Relaxed structures from a DFT study of Si on O's site in LiNbO3 (R3c)

They can include metastable forms and reference structures, such as a clean host or a free molecule. Learned potentials proposed many of the starting structures, and made any amorphous part.

A periodic cell (Li16Nb16O47Si, charge +2), relaxed in r2SCAN:
80
Lattice="-5.1376 -8.8986 0 -10.2753 0 0 -5.1376 -2.9662 -9.2559" pbc="T T T"
Nb -17.922 -10.373 -8.607
Nb -15.481 -5.948 -8.631
Nb -12.85 -10.344 -8.535
Nb -10.278 -5.887 -8.486
O -9.364 -10.551 -7.703
O -14.52 -10.549 -7.666
O -17.291 -8.818 -7.661
O -14.434 -7.333 -7.713
O -9.278 -7.286 -7.678
O -11.972 -6.101 -7.672
O -11.831 -2.833 -7.703
O -12.134 -8.854 -7.614
O -6.816 -6.11 -7.649
O -14.664 -4.525 -7.618
O -9.571 -4.371 -7.633
O -6.7 -2.8 -7.618
Li -10.237 -8.869 -7.186
Li -15.437 -8.925 -6.961
Li -7.684 -4.412 -7.007
Li -12.751 -4.45 -6.926
Nb -5.015 -3.047 -6.434
Nb -7.713 -7.481 -6.286
Nb -13.002 -7.38 -6.324
Nb -10.281 -2.931 -6.233
O -16.111 -10.29 -5.367
O -8.783 -8.814 -5.383
O -13.893 -8.75 -5.356
O -11.205 -7.504 -5.405
O -8.48 -5.93 -5.361
O -6.219 -4.373 -5.389
O -11.291 -4.301 -5.382
O -13.648 -3.127 -5.393
O -16.36 -7.581 -5.322
O -13.547 -5.876 -5.347
O -8.629 -3.12 -5.315
Li -17.976 -10.362 -4.679
Li -10.333 -5.772 -4.662
Li -13.129 -10.336 -4.588
Li -5.136 -5.915 -4.613
Nb -10.384 -8.559 -4.083
Nb -7.701 -4.618 -4.104
Si -5.465 -2.261 -4.118
Nb -15.457 -8.878 -3.913
Nb -12.829 -4.421 -3.924
O -6.739 -2.853 -3.204
O -11.957 -9.066 -3.1
O -6.884 -9.102 -3.067
O -11.823 -5.811 -3.079
O -4.272 -4.571 -3.062
O -4.315 -1.572 -3.114
O -9.266 -1.35 -3.07
O -14.754 -7.357 -3.033
O -6.715 -5.808 -3.027
O -9.356 -4.618 -3.03
O -12.149 -2.911 -3.022
O -9.48 -7.367 -2.934
Li -10.24 -2.961 -2.391
Li -12.853 -7.352 -2.326
Li -7.659 -7.423 -2.241
Li -5.044 -3.106 -1.901
Nb -10.211 -5.879 -1.64
Nb -5.145 -5.923 -1.608
Nb -2.604 -1.471 -1.628
Nb -7.694 -1.441 -1.618
O -13.518 -8.831 -0.751
O -8.692 -2.821 -0.787
O -8.386 -8.84 -0.722
O -6.14 -7.282 -0.727
O -11.265 -7.246 -0.736
O -13.742 -6.104 -0.742
O -8.58 -6.071 -0.679
O -10.989 -4.377 -0.732
O -5.805 -4.391 -0.697
O -3.576 -2.823 -0.694
O -6.036 -1.673 -0.714
O -11.211 -1.647 -0.709
Li -15.427 -8.849 -0.133
Li -7.687 -4.396 -0.061
Li -10.268 -8.86 -0.018
Li -2.606 -4.443 -0.037

A periodic cell (Li16Nb16O47Si, charge +4), relaxed in r2SCAN:
80
Lattice="-5.1376 -8.8986 0 -10.2753 0 0 -5.1376 -2.9662 -9.2559" pbc="T T T"
Nb -17.845 -10.329 -8.671
Nb -12.969 -10.319 -8.637
Nb -15.405 -5.965 -8.563
Nb -10.289 -5.855 -8.463
O -14.591 -10.529 -7.692
O -9.391 -10.417 -7.731
O -12.204 -8.869 -7.69
O -17.295 -8.799 -7.691
O -14.395 -7.303 -7.674
O -9.23 -7.217 -7.66
O -11.914 -2.801 -7.658
Li -10.31 -8.752 -7.568
O -11.935 -6.117 -7.589
O -6.75 -6.08 -7.634
O -14.648 -4.452 -7.592
O -9.605 -4.323 -7.622
O -6.835 -2.835 -7.633
Li -7.756 -4.48 -6.98
Li -15.428 -8.855 -6.92
Li -12.795 -4.462 -6.936
Nb -5.144 -2.857 -6.74
Nb -7.706 -7.479 -6.257
Nb -12.897 -7.451 -6.241
Nb -10.276 -2.876 -6.242
O -16.139 -10.286 -5.354
O -13.88 -8.801 -5.359
O -11.174 -7.735 -5.372
O -16.313 -7.593 -5.359
O -8.351 -5.843 -5.383
O -11.348 -4.267 -5.36
O -8.688 -8.802 -5.327
O -13.503 -5.929 -5.287
O -8.648 -3.107 -5.31
O -6.028 -4.194 -5.224
O -13.928 -3.159 -5.241
Li -10.286 -5.918 -4.769
Li -15.408 -5.957 -4.748
Li -12.865 -1.504 -4.678
Li -7.847 -1.461 -4.559
Si -5.137 -3.023 -4.163
Nb -10.264 -8.798 -3.975
Nb -7.732 -4.527 -4.018
Nb -12.771 -4.431 -3.986
Nb -15.447 -8.873 -3.928
O -4.391 -1.652 -3.28
O -4.413 -4.309 -3.172
O -6.691 -2.912 -3.227
O -11.94 -9.125 -3.127
O -6.865 -9.107 -3.061
O -14.78 -7.31 -3.058
O -9.402 -4.61 -3.054
O -9.257 -1.339 -3.059
O -9.584 -7.351 -3.04
O -11.884 -5.81 -3.031
O -6.759 -5.784 -3.015
O -12.171 -2.91 -3.014
Li -12.88 -7.424 -2.412
Li -10.227 -2.916 -2.365
Li -7.708 -7.439 -2.342
Li -5.13 -2.948 -1.825
Nb -10.288 -5.833 -1.664
Nb -5.179 -5.894 -1.631
Nb -7.68 -1.458 -1.642
Nb -2.511 -1.508 -1.599
O -13.483 -8.83 -0.772
O -8.401 -8.826 -0.801
O -11.246 -7.279 -0.752
O -13.759 -6.075 -0.786
O -8.68 -2.835 -0.8
O -6.136 -7.233 -0.713
O -8.624 -6.08 -0.742
O -10.987 -4.356 -0.72
O -3.573 -2.783 -0.697
O -6.034 -1.666 -0.694
O -11.157 -1.611 -0.692
O -5.79 -4.379 -0.648
Li -15.377 -8.834 -0.506
Li -10.258 -8.915 -0.064
Li -7.688 -4.403 -0.013
Li -2.624 -4.402 -0.009

A periodic cell (Li38Nb38O113Si, charge +4), relaxed in r2SCAN:
190
Lattice="7.7065 10.3818 4.6279 12.8441 -1.4831 -4.6279 -5.1376 11.8649 -4.6279" pbc="T T T"
O 8.582 11.85 -7.669
O 8.475 8.855 -7.599
O 6.009 10.494 -7.642
Li 7.687 13.529 -7.12
Li 5.061 8.851 -6.991
Li 10.335 8.859 -6.945
Nb 7.689 10.446 -6.766
Nb 10.279 5.929 -6.237
Nb 2.572 10.356 -6.224
Nb 10.251 14.833 -6.241
O 6.823 5.739 -5.369
O 11.967 5.764 -5.357
O 4.52 7.489 -5.387
O 11.802 9.06 -5.364
O 4.265 10.194 -5.364
O 1.891 11.906 -5.354
O 12.149 11.924 -5.369
O 4.133 13.445 -5.367
O 9.257 13.428 -5.376
O 6.808 14.477 -5.407
O 11.933 14.641 -5.356
O 11.835 17.897 -5.35
O 12.16 3.04 -5.345
O 9.291 4.561 -5.346
O 9.609 7.451 -5.328
O 1.585 9.001 -5.346
O -0.871 10.196 -5.349
O 9.568 16.348 -5.339
O 6.878 9.114 -5.247
O 9.206 10.201 -5.247
Li 10.287 2.988 -4.661
Li 7.731 7.389 -4.713
Li 12.904 7.418 -4.653
Li 0.035 11.842 -4.672
Li 10.261 11.839 -4.716
Li 12.832 16.297 -4.665
Li 2.54 7.369 -4.645
Li 5.031 11.839 -4.59
Li 7.672 16.357 -4.64
Si 7.736 10.289 -4.199
Nb 10.158 0.085 -4.019
Nb 5.117 8.801 -4.002
Nb 10.38 8.898 -3.977
Nb 12.787 13.335 -3.95
Nb -2.457 13.382 -4.001
Nb 7.713 13.417 -3.979
Nb 15.411 17.729 -3.95
Nb 7.728 4.486 -3.943
Nb 12.839 4.493 -3.934
Nb 0.008 8.896 -3.908
Nb 2.587 13.322 -3.933
Nb 10.263 17.778 -3.913
O 6.186 10.399 -3.252
O 8.458 11.668 -3.286
O 8.466 9.027 -3.179
O 8.566 -0.171 -3.053
O 10.949 1.527 -3.066
O 13.88 3.137 -3.065
O 3.249 5.998 -3.077
O 8.4 6.048 -3.081
O 13.739 8.708 -3.07
O 16.087 10.438 -3.059
O 3.614 11.937 -3.09
O 6.034 13.105 -3.138
O 11.087 13.132 -3.091
O 0.886 13.161 -3.052
O 16.306 13.155 -3.067
O -1.869 14.898 -3.051
O 13.511 14.874 -3.054
O 6.156 16.424 -3.082
O 5.817 1.536 -3.043
O 3.568 3.098 -3.047
O 8.699 3.089 -3.043
O 6.055 4.277 -3.036
O 11.195 4.254 -3.011
O 13.523 6.023 -3.048
O 1.024 7.545 -3.05
O 6.141 7.521 -3.046
O 11.22 7.538 -3.011
O -1.664 8.704 -3.027
O 3.519 8.759 -3.022
O 0.67 10.445 -3.026
O 10.966 10.441 -3.039
O -1.624 12.001 -3.017
O 13.804 11.992 -3.04
O 8.408 14.829 -3.023
O 3.254 14.851 -3.036
O 1.006 16.436 -3.05
O 11.27 16.431 -3.029
O 16.424 16.394 -3.047
O 3.474 17.596 -3.048
O 8.588 17.588 -3.041
O 13.759 17.619 -3.036
O 10.936 19.33 -3.041
Li 7.668 1.468 -2.305
Li 0.022 5.948 -2.319
Li 5.115 5.934 -2.309
Li 10.279 5.939 -2.28
Li 15.406 5.942 -2.314
Li 12.865 10.34 -2.309
Li 2.591 10.365 -2.298
Li 5.155 14.84 -2.33
Li 10.271 14.822 -2.273
Li 15.432 14.803 -2.342
Li 0.01 14.864 -2.319
Li 7.709 19.268 -2.312
Li 7.709 10.383 -1.857
Nb 10.21 2.958 -1.651
Nb 12.863 16.244 -1.652
Nb -0.006 2.993 -1.602
Nb 5.174 3.007 -1.636
Nb 2.585 7.405 -1.609
Nb 7.674 7.4 -1.605
Nb 12.858 7.421 -1.598
Nb 17.963 7.389 -1.594
Nb 10.333 11.837 -1.594
Nb 0.047 11.907 -1.647
Nb 5.157 11.892 -1.621
Nb 15.347 11.876 -1.649
Nb 2.573 16.281 -1.612
Nb 7.68 16.332 -1.593
Nb 5.161 20.748 -1.593
O 9.379 7.242 -0.768
O 1.914 8.965 -0.75
O 4.18 10.501 -0.775
O 17.073 11.701 -0.754
O 9.58 13.382 -0.777
O 6.692 14.936 -0.762
O 1.896 0.05 -0.716
O 4.155 1.606 -0.732
O 1.674 2.802 -0.734
O 6.819 2.769 -0.724
O 4.471 4.505 -0.724
O 9.607 4.484 -0.728
O 1.585 6.063 -0.735
O 6.744 6.061 -0.716
O 11.846 6.063 -0.741
O 4.267 7.212 -0.739
O 14.52 7.225 -0.721
O 17.284 8.939 -0.72
O 7.036 8.953 -0.705
O 12.175 8.98 -0.742
O 9.284 10.514 -0.714
O 14.412 10.51 -0.734
O 19.543 10.521 -0.733
O 1.675 11.696 -0.732
O 6.82 11.676 -0.719
O 11.946 11.713 -0.703
O 4.467 13.374 -0.747
O 14.737 13.412 -0.729
O 1.555 14.947 -0.725
O 11.856 14.943 -0.736
O 4.247 16.113 -0.738
O 9.371 16.114 -0.749
O 1.895 17.835 -0.722
O 7.011 17.851 -0.711
O 4.157 19.395 -0.718
O 1.667 20.566 -0.713
Li 7.705 4.444 0.041
Li 2.547 4.467 -0.004
Li 5.143 8.889 -0.003
Li 10.286 8.896 -0.004
Li 15.397 8.869 0.004
Li 7.702 13.347 -0.002
Li 12.856 13.348 0.039
Li 2.581 13.357 0.011
Li 5.131 17.791 0.007
Nb 5.125 5.937 0.729
Nb 10.277 5.942 0.701
Nb 2.584 10.369 0.699
Nb 12.856 10.353 0.734
Nb 5.155 14.843 0.714
Nb 10.261 14.824 0.698
Nb 7.711 10.377 0.767
O 3.471 5.763 1.619
O 5.825 7.474 1.592
O 10.957 7.472 1.584
O 3.577 9.015 1.576
O 8.692 9.014 1.631
O 13.833 8.997 1.6
O 6.043 10.212 1.636
O 11.171 10.194 1.59
O 8.401 11.909 1.625
O 6.14 13.466 1.572
O 8.594 14.648 1.573
O 5.846 16.358 1.594
Li 5.128 11.88 2.249
Li 7.708 7.392 2.3
Li 10.292 11.872 2.27
Li 7.698 10.388 4.031

A periodic cell (Li16Nb16O47Si, charge +4), relaxed in r2SCAN:
80
Lattice="-5.1376 -8.8986 0 -10.2753 0 0 -5.1376 -2.9662 -9.2559" pbc="T T T"
Li -10.291 -2.996 -9.197
Nb -17.938 -10.352 -8.554
Li -10.216 -8.813 -8.612
Nb -12.854 -10.491 -8.54
Nb -15.435 -5.973 -8.54
Nb -10.297 -5.924 -8.529
O -14.698 -4.367 -7.656
O -14.499 -10.569 -7.606
O -17.337 -8.834 -7.639
O -9.375 -7.382 -7.642
O -14.411 -7.338 -7.622
O -11.967 -6.223 -7.649
O -6.828 -6.114 -7.581
O -9.64 -4.401 -7.619
O -6.714 -2.863 -7.586
O -11.902 -2.829 -7.607
O -9.496 -10.271 -7.518
O -11.777 -9.049 -7.43
Li -12.762 -4.501 -6.956
Li -15.456 -8.944 -6.897
Li -7.774 -4.426 -6.887
Si -10.413 -9.318 -6.332
Nb -12.942 -7.433 -6.23
Nb -7.739 -7.356 -6.248
Nb -5.083 -3.153 -6.248
Nb -10.309 -2.973 -6.201
O -8.911 -8.862 -5.442
O -13.886 -8.811 -5.352
O -11.127 -7.913 -5.408
O -16.134 -10.337 -5.316
O -16.423 -7.641 -5.299
O -13.477 -5.938 -5.289
O -8.454 -5.892 -5.315
O -11.31 -4.351 -5.325
O -6.152 -4.313 -5.27
O -8.636 -3.171 -5.296
O -13.763 -3.128 -5.278
Li -7.764 -10.377 -4.643
Li -15.442 -5.991 -4.631
Li -10.299 -5.929 -4.603
Li -7.873 -1.491 -4.497
Nb -15.479 -8.957 -3.897
Nb -12.787 -4.454 -3.86
Nb -7.771 -4.416 -3.874
Nb -10.251 -8.886 -3.677
O -14.749 -7.376 -3.085
O -4.249 -4.635 -3.067
O -11.983 -9.092 -2.994
O -6.864 -9.107 -2.992
O -11.836 -5.836 -2.981
O -6.771 -5.836 -3.049
O -9.419 -4.643 -2.953
O -12.143 -2.928 -2.95
O -7.069 -2.91 -2.981
O -9.302 -1.361 -2.991
O -4.177 -1.432 -2.969
O -9.536 -7.353 -2.919
Li -12.893 -7.39 -2.29
Li -10.264 -2.952 -2.298
Li -5.175 -3.013 -2.265
Li -7.659 -7.436 -2.249
Nb -5.17 -5.947 -1.797
Nb -2.558 -1.542 -1.557
Nb -10.244 -5.901 -1.516
Nb -7.755 -1.472 -1.531
O -11.299 -7.282 -0.657
O -6.147 -7.228 -0.682
O -13.838 -6.165 -0.69
O -5.77 -4.447 -0.702
O -8.742 -2.855 -0.667
O -3.564 -2.858 -0.656
O -6.071 -1.685 -0.666
O -13.579 -8.856 -0.627
O -8.364 -8.85 -0.648
O -8.616 -6.067 -0.567
O -10.993 -4.39 -0.628
O -11.179 -1.679 -0.638
Li -5.189 -8.896 -0.081
Li -7.665 -4.381 -0.103
Li -2.631 -4.498 -0.044

A periodic cell (Li16Nb16O47Si, charge -1, atomic moments summing to 0.9 μB), relaxed in r2SCAN:
80
Lattice="-5.1376 -8.8986 0 -10.2753 0 0 -5.1376 -2.9662 -9.2559" pbc="T T T"
Li -10.338 -2.998 -9.241
Nb -12.883 -10.58 -8.701
Nb -15.418 -6.03 -8.615
Nb -10.249 -5.947 -8.575
Nb -17.932 -10.37 -8.541
Li -10.216 -8.913 -8.255
O -9.361 -10.597 -7.759
O -14.66 -4.43 -7.799
O -6.739 -2.962 -7.763
O -14.372 -7.354 -7.699
O -9.259 -7.326 -7.666
O -6.777 -6.082 -7.676
O -11.843 -2.873 -7.673
O -14.525 -10.56 -7.641
O -17.266 -8.825 -7.634
O -11.963 -6.176 -7.649
O -9.618 -4.413 -7.618
O -11.936 -9.124 -7.284
Li -12.758 -4.476 -6.993
Li -15.382 -8.897 -6.932
Li -7.723 -4.495 -6.918
Nb -5.02 -3.2 -6.343
Nb -10.25 -2.938 -6.257
Nb -7.736 -7.423 -6.222
Nb -12.862 -7.333 -6.204
Si -11.255 -9.935 -5.976
O -8.392 -5.823 -5.381
O -16.133 -10.318 -5.333
O -13.863 -8.735 -5.312
O -16.282 -7.568 -5.348
O -13.616 -5.821 -5.341
O -6.142 -4.35 -5.299
O -11.267 -4.305 -5.316
O -13.678 -3.115 -5.346
O -8.606 -3.123 -5.327
O -8.577 -8.669 -5.16
O -11.254 -7.462 -5.236
Li -7.749 -10.378 -4.638
Li -10.236 -5.899 -4.588
Li -5.186 -5.936 -4.634
Li -7.923 -1.493 -4.355
Nb -15.455 -8.892 -3.97
Nb -12.822 -4.452 -3.961
Nb -10.315 -8.924 -3.917
Nb -7.711 -4.428 -3.936
O -9.616 -7.227 -3.052
O -7.034 -2.876 -3.052
O -4.201 -1.444 -3.092
O -6.85 -9.052 -3.011
O -14.755 -7.375 -2.993
O -11.901 -5.787 -2.996
O -6.746 -5.81 -3.016
O -9.388 -4.58 -3.025
O -4.261 -4.588 -3.015
O -12.163 -2.904 -3.011
O -9.33 -1.344 -3.022
O -11.994 -9.051 -2.896
Li -7.743 -7.403 -2.448
Li -12.841 -7.418 -2.275
Li -10.263 -2.963 -2.303
Li -5.165 -2.952 -2.305
Nb -5.105 -5.909 -1.723
Nb -2.546 -1.526 -1.695
Nb -10.225 -5.969 -1.644
Nb -7.715 -1.428 -1.598
O -8.482 -8.86 -0.766
O -8.726 -2.855 -0.766
O -13.548 -8.818 -0.711
O -11.268 -7.279 -0.712
O -13.786 -6.089 -0.653
O -8.597 -6.069 -0.652
O -10.981 -4.381 -0.749
O -3.6 -2.824 -0.7
O -11.206 -1.663 -0.742
O -6.063 -1.697 -0.673
O -6.122 -7.204 -0.624
O -5.83 -4.454 -0.611
Li -7.721 -4.37 -0.076
Li -15.392 -8.905 -0.032
Li -12.835 -4.432 -0.006

A periodic cell (Li38Nb38O113Si, charge -1, atomic moments summing to 0.9 μB), relaxed in r2SCAN:
190
Lattice="7.7065 10.3818 4.6279 12.8441 -1.4831 -4.6279 -5.1376 11.8649 -4.6279" pbc="T T T"
O 8.462 8.912 -7.792
O 6.142 10.381 -7.781
O 8.638 11.605 -7.798
Li 10.357 8.858 -6.965
Li 5.122 8.877 -6.93
Nb 10.282 5.957 -6.257
Nb 7.817 10.16 -6.343
Nb 2.589 10.426 -6.267
Nb 10.252 14.808 -6.214
Si 6.723 12.315 -5.97
O 9.271 4.589 -5.374
O 6.81 5.745 -5.354
O 11.94 5.74 -5.351
O 4.447 7.463 -5.368
O 9.581 7.482 -5.382
O 1.575 9.041 -5.371
O 11.874 8.997 -5.36
O -0.884 10.221 -5.36
O 1.882 11.947 -5.35
O 11.993 14.642 -5.381
O 9.599 16.408 -5.386
O 11.854 17.895 -5.368
O 12.168 2.975 -5.276
O 6.704 8.963 -5.327
O 4.226 10.193 -5.34
O 9.453 10.202 -5.343
O 12.163 11.907 -5.345
O 4.109 13.524 -5.331
O 9.395 13.559 -5.162
O 6.725 14.813 -5.224
Li 10.258 3.031 -4.713
Li 2.573 7.439 -4.639
Li 7.705 7.388 -4.598
Li 12.846 7.409 -4.61
Li 0.02 11.851 -4.615
Li 10.257 11.861 -4.617
Li 12.818 16.293 -4.634
Li 7.741 16.355 -4.581
Li 4.901 11.832 -4.37
Nb 10.247 -0.186 -4.048
Nb 0.035 8.883 -3.963
Nb 15.399 17.729 -3.983
Nb 7.726 4.438 -3.929
Nb 12.852 4.443 -3.938
Nb 5.164 8.891 -3.929
Nb 10.274 8.919 -3.926
Nb -2.503 13.328 -3.94
Nb 7.669 13.326 -3.907
Nb 2.539 13.367 -3.917
Nb 12.828 13.356 -3.929
Nb 10.276 17.801 -3.936
Li 12.911 1.455 -3.62
O 5.827 1.551 -3.058
O 3.548 3.083 -3.057
O 8.748 3.066 -3.08
O 13.848 3.074 -3.053
O 6.042 4.272 -3.052
O 1.011 7.529 -3.055
O 11.277 7.531 -3.062
O -1.66 8.694 -3.062
O 3.464 8.702 -3.05
O 8.601 8.712 -3.053
O 13.747 8.718 -3.051
O 8.66 11.921 -3.068
O -1.55 11.952 -3.051
O 8.343 15.002 -3.056
O 0.995 16.427 -3.054
O 16.409 16.411 -3.067
O 8.602 17.661 -3.054
O 10.962 19.349 -3.061
O 8.58 -0.168 -3.032
O 11.159 4.217 -3.041
O 3.272 5.979 -3.042
O 8.401 5.984 -3.05
O 13.519 5.984 -3.042
O 6.132 7.522 -3.033
O 0.689 10.436 -3.047
O 10.977 10.435 -3.029
O 16.106 10.439 -3.015
O 5.793 10.457 -3.044
O 3.509 12.008 -3.011
O 13.849 12.005 -3.043
O 0.865 13.198 -3.04
O 11.167 13.169 -3.031
O 16.31 13.187 -3.002
O -1.878 14.897 -3.044
O 3.253 14.917 -3.04
O 13.53 14.894 -3.049
O 11.27 16.437 -3.048
O 6.079 16.488 -2.997
O 13.749 17.619 -3.047
O 3.451 17.651 -3.03
O 5.978 13.193 -2.898
O 11.193 1.266 -2.652
Li 10.236 14.84 -2.355
Li 7.745 1.484 -2.321
Li 5.15 5.934 -2.306
Li 15.399 5.921 -2.294
Li 0.02 5.965 -2.307
Li 10.287 5.96 -2.315
Li 2.588 10.372 -2.305
Li 7.685 10.368 -2.314
Li 12.861 10.392 -2.314
Li -0.021 14.849 -2.286
Li 5.134 14.85 -2.282
Li 15.405 14.829 -2.29
Li 7.727 19.281 -2.297
Nb 0.036 2.976 -1.717
Nb 18.002 7.352 -1.669
Nb 5.146 2.971 -1.636
Nb 2.581 7.429 -1.619
Nb 7.709 7.407 -1.608
Nb 12.837 7.419 -1.622
Nb 0.012 11.849 -1.601
Nb 5.151 11.917 -1.574
Nb 10.258 11.865 -1.622
Nb 15.427 11.868 -1.591
Nb 2.571 16.289 -1.622
Nb 7.729 16.286 -1.633
Nb 12.845 16.312 -1.616
Nb 5.157 20.749 -1.62
Nb 10.257 3.068 -1.549
O 1.922 0.064 -0.792
O 4.158 1.595 -0.762
O 4.446 4.51 -0.752
O 17.265 8.91 -0.764
O 1.862 17.852 -0.752
O 4.159 19.378 -0.76
O 1.687 20.574 -0.776
O 1.648 2.805 -0.697
O 6.799 2.821 -0.724
O 9.518 4.585 -0.718
O 6.726 6.041 -0.745
O 1.572 6.057 -0.742
O 11.834 6.063 -0.735
O 4.257 7.238 -0.746
O 14.515 7.248 -0.743
O 9.384 7.279 -0.733
O 1.878 8.95 -0.73
O 7.007 8.953 -0.74
O 12.163 8.968 -0.746
O 4.12 10.503 -0.727
O 9.279 10.499 -0.731
O 14.416 10.506 -0.736
O 1.679 11.696 -0.713
O 6.814 11.682 -0.696
O 11.933 11.694 -0.736
O 17.091 11.708 -0.676
O 4.403 13.411 -0.66
O 9.566 13.407 -0.748
O 14.725 13.41 -0.72
O 1.591 14.947 -0.725
O 11.857 14.939 -0.738
O 6.699 14.97 -0.71
O 4.237 16.145 -0.712
O 9.405 16.15 -0.734
O 7.043 17.88 -0.75
O 19.585 10.61 -0.63
Li 2.579 4.461 0.01
Li 7.682 4.478 0.034
Li 5.123 8.905 -0.033
Li 10.29 8.913 -0.002
Li 15.366 8.882 0.001
Li 12.844 13.341 -0.008
Li 7.695 13.356 -0.042
Li 5.183 17.803 -0.014
Li 2.547 13.35 0.052
Nb 5.119 5.912 0.692
Nb 10.268 5.967 0.723
Nb 7.713 10.344 0.69
Nb 2.589 10.384 0.701
Nb 12.836 10.385 0.694
Nb 5.126 14.846 0.714
Nb 10.293 14.845 0.681
O 3.471 5.784 1.565
O 5.844 7.461 1.557
O 10.993 7.509 1.559
O 3.564 8.998 1.563
O 8.707 8.994 1.565
O 13.819 9.027 1.574
O 6.033 10.204 1.581
O 11.16 10.21 1.555
O 8.389 11.886 1.613
O 6.12 13.458 1.577
O 8.594 14.686 1.564
O 5.841 16.363 1.604
Li 5.142 11.851 2.235
Li 7.718 7.412 2.301
Li 10.292 11.839 2.313
Li 7.763 10.374 4.573

A periodic cell (Li16Nb16O47Si, charge +3, atomic moments summing to 0.9 μB), relaxed in r2SCAN:
80
Lattice="-5.1376 -8.8986 0 -10.2753 0 0 -5.1376 -2.9662 -9.2559" pbc="T T T"
Nb -17.881 -10.355 -8.666
Nb -12.94 -10.289 -8.627
Nb -15.383 -5.972 -8.591
Nb -10.292 -5.874 -8.455
O -14.569 -10.528 -7.68
O -9.419 -10.418 -7.696
O -12.166 -8.865 -7.663
O -17.321 -8.792 -7.662
O -14.395 -7.312 -7.664
O -9.254 -7.219 -7.633
O -11.947 -6.111 -7.587
O -6.752 -6.065 -7.62
O -14.636 -4.439 -7.611
O -9.612 -4.329 -7.617
O -11.906 -2.801 -7.639
O -6.847 -2.845 -7.636
Li -10.265 -8.741 -7.122
Li -7.768 -4.487 -6.979
Li -15.437 -8.875 -6.932
Li -12.793 -4.441 -6.946
Nb -5.163 -2.883 -6.726
Nb -7.64 -7.439 -6.299
Nb -12.91 -7.436 -6.233
Nb -10.269 -2.873 -6.242
O -11.169 -7.738 -5.381
O -8.354 -5.824 -5.368
O -11.338 -4.267 -5.352
O -16.133 -10.28 -5.349
O -13.869 -8.801 -5.349
O -8.699 -8.752 -5.325
O -16.283 -7.583 -5.336
O -13.505 -5.928 -5.267
O -8.637 -3.091 -5.308
O -6.014 -4.18 -5.217
O -13.917 -3.154 -5.231
Li -10.271 -5.933 -4.766
Li -18.004 -10.371 -4.721
Li -15.399 -5.932 -4.697
Li -12.963 -10.346 -4.563
Si -5.135 -2.991 -4.149
Nb -10.229 -8.803 -3.977
Nb -7.738 -4.533 -4.019
Nb -12.759 -4.413 -3.973
Nb -15.441 -8.865 -3.916
O -4.402 -4.295 -3.162
O -6.675 -2.886 -3.2
O -4.354 -1.641 -3.244
O -11.928 -9.093 -3.123
O -6.857 -9.097 -3.052
O -9.247 -1.334 -3.059
O -14.769 -7.306 -3.04
O -9.587 -7.335 -3.03
O -11.886 -5.8 -3.018
O -6.739 -5.778 -3.006
O -9.38 -4.574 -3.023
O -12.153 -2.901 -3.001
Li -12.875 -7.414 -2.409
Li -7.704 -7.418 -2.328
Li -10.218 -2.917 -2.339
Li -5.118 -2.948 -1.815
Nb -10.278 -5.846 -1.661
Nb -7.642 -1.449 -1.665
Nb -5.181 -5.888 -1.607
Nb -2.521 -1.495 -1.587
O -13.461 -8.817 -0.78
O -8.406 -8.825 -0.792
O -13.752 -6.059 -0.788
O -8.674 -2.794 -0.767
O -6.129 -7.251 -0.716
O -11.218 -7.231 -0.678
O -8.588 -6.076 -0.739
O -5.804 -4.356 -0.663
O -10.979 -4.333 -0.717
O -3.561 -2.792 -0.679
O -6.016 -1.651 -0.686
O -11.162 -1.6 -0.688
Li -15.354 -8.845 -0.492
Li -10.249 -8.898 -0.025
Li -7.678 -4.392 -0.02
Li -2.604 -4.413 -0.017

A periodic cell (Li16Nb16O47Si, charge +6), relaxed in r2SCAN:
80
Lattice="-5.1376 -8.8986 0 -10.2753 0 0 -5.1376 -2.9662 -9.2559" pbc="T T T"
Li -10.282 -3.037 -9.185
Nb -12.953 -10.162 -8.821
Li -10.309 -8.995 -8.763
Nb -17.976 -10.402 -8.566
Nb -10.322 -6.004 -8.545
Nb -15.467 -5.937 -8.544
O -17.368 -8.859 -7.666
O -12.002 -6.253 -7.685
O -14.864 -4.274 -7.671
O -14.396 -10.664 -7.634
O -14.463 -7.309 -7.616
O -6.897 -6.166 -7.647
O -9.651 -4.521 -7.598
O -11.878 -2.84 -7.634
O -9.548 -10.302 -7.5
O -11.843 -9.062 -7.525
O -9.597 -7.647 -7.519
Li -12.729 -4.522 -7.027
Li -15.451 -8.983 -6.936
Li -7.856 -4.635 -6.791
Si -10.335 -8.963 -6.516
Nb -10.253 -2.972 -6.252
Nb -12.991 -7.416 -6.233
Nb -7.673 -7.421 -6.248
Nb -4.963 -3.057 -6.162
O -16.114 -10.368 -5.358
O -10.929 -10.258 -5.448
O -13.881 -8.832 -5.365
O -8.902 -8.834 -5.425
O -11.141 -7.796 -5.441
O -8.398 -5.919 -5.358
O -6.169 -4.243 -5.392
O -16.388 -7.67 -5.303
O -13.541 -5.911 -5.321
O -11.287 -4.379 -5.344
O -8.603 -3.197 -5.338
O -13.649 -3.131 -5.273
Li -10.262 -6.019 -4.788
Li -12.814 -10.399 -4.699
Li -5.205 -5.961 -4.737
Li -7.703 -10.318 -4.606
Nb -15.426 -9.03 -3.91
Nb -12.705 -4.446 -3.927
Nb -7.779 -4.425 -3.897
Nb -10.279 -8.913 -3.71
O -14.755 -7.447 -3.056
O -6.729 -5.848 -3.122
O -4.228 -4.636 -3.115
O -6.838 -9.197 -3.021
O -11.981 -9.089 -2.971
O -11.876 -5.917 -2.993
O -9.425 -4.657 -3.002
O -7.042 -2.946 -2.982
O -9.293 -1.418 -2.972
O -9.542 -7.395 -2.909
O -12.158 -2.984 -2.925
O -4.179 -1.425 -2.941
Li -7.609 -7.48 -2.524
Li -12.937 -7.493 -2.28
Li -10.266 -2.976 -2.256
Li -5.163 -3.02 -2.276
Nb -5.099 -5.893 -1.913
Nb -10.418 -5.91 -1.651
Nb -7.722 -1.52 -1.574
Nb -2.607 -1.545 -1.533
O -13.517 -8.869 -0.669
O -6.169 -7.28 -0.699
O -13.844 -6.209 -0.721
O -5.779 -4.508 -0.728
O -10.977 -4.396 -0.676
O -11.206 -1.697 -0.664
O -8.32 -8.857 -0.577
O -11.267 -7.276 -0.623
O -8.626 -5.931 -0.633
O -3.562 -2.919 -0.628
O -8.769 -2.813 -0.641
O -6.066 -1.774 -0.635
Li -15.415 -8.903 -0.5
Li -12.86 -4.552 -0.085
Li -7.655 -4.271 -0.143
